Relaxed structures: Ti2Ta2CoAl7

In Ti2Ta2CoAl7, every Ta atom was replaced by Nb or W. Each began in the structure of Ti2Ta2CoAl7, and the atoms and the lattice relaxed within its symmetry.

Ti2Ta2CoAl7 (Imm2), spin-polarized, relaxed in r2SCAN (VASP):
{"group": "Imm2", "cell": {"a": 3.929, "b": 3.931, "c": 23.798}, "sites": [["Al", "2a", 0, 0, 0.25], ["Al", "2a", 0, 0, 0.4223], ["Al", "2a", 0, 0, 0.5777], ["Al", "2a", 0, 0, 0.75], ["Al", "2b", 0, 0.5, 0.0005], ["Al", "2b", 0, 0.5, 0.1606], ["Al", "2b", 0, 0.5, 0.3397], ["Co", "2b", 0, 0.5, 0.4977], ["Ta", "2b", 0, 0.5, 0.6692], ["Ta", "2b", 0, 0.5, 0.8311], ["Ti", "2a", 0, 0, 0.0775], ["Ti", "2a", 0, 0, 0.9237]]}

Ti2Nb2CoAl7 (Imm2), spin-polarized, relaxed in PBEsol (VASP):
{"group": "Imm2", "cell": {"a": 3.892, "b": 3.908, "c": 23.876}, "sites": [["Al", "2a", 0, 0, 0.2503], ["Al", "2a", 0, 0, 0.4233], ["Al", "2a", 0, 0, 0.5768], ["Al", "2a", 0, 0, 0.7504], ["Al", "2b", 0, 0.5, 0.0007], ["Al", "2b", 0, 0.5, 0.1598], ["Al", "2b", 0, 0.5, 0.3401], ["Co", "2b", 0, 0.5, 0.4958], ["Nb", "2b", 0, 0.5, 0.6703], ["Nb", "2b", 0, 0.5, 0.8312], ["Ti", "2a", 0, 0, 0.0765], ["Ti", "2a", 0, 0, 0.9248]]}

Ti2W2CoAl7 (Imm2), relaxed in PBEsol (VASP):
{"group": "Imm2", "cell": {"a": 3.869, "b": 3.919, "c": 23.118}, "sites": [["Al", "2a", 0, 0, 0.2507], ["Al", "2a", 0, 0, 0.4216], ["Al", "2a", 0, 0, 0.5787], ["Al", "2a", 0, 0, 0.7504], ["Al", "2b", 0, 0.5, 0.0005], ["Al", "2b", 0, 0.5, 0.1624], ["Al", "2b", 0, 0.5, 0.3374], ["Co", "2b", 0, 0.5, 0.495], ["Ti", "2a", 0, 0, 0.0793], ["Ti", "2a", 0, 0, 0.921], ["W", "2b", 0, 0.5, 0.6699], ["W", "2b", 0, 0.5, 0.833]]}
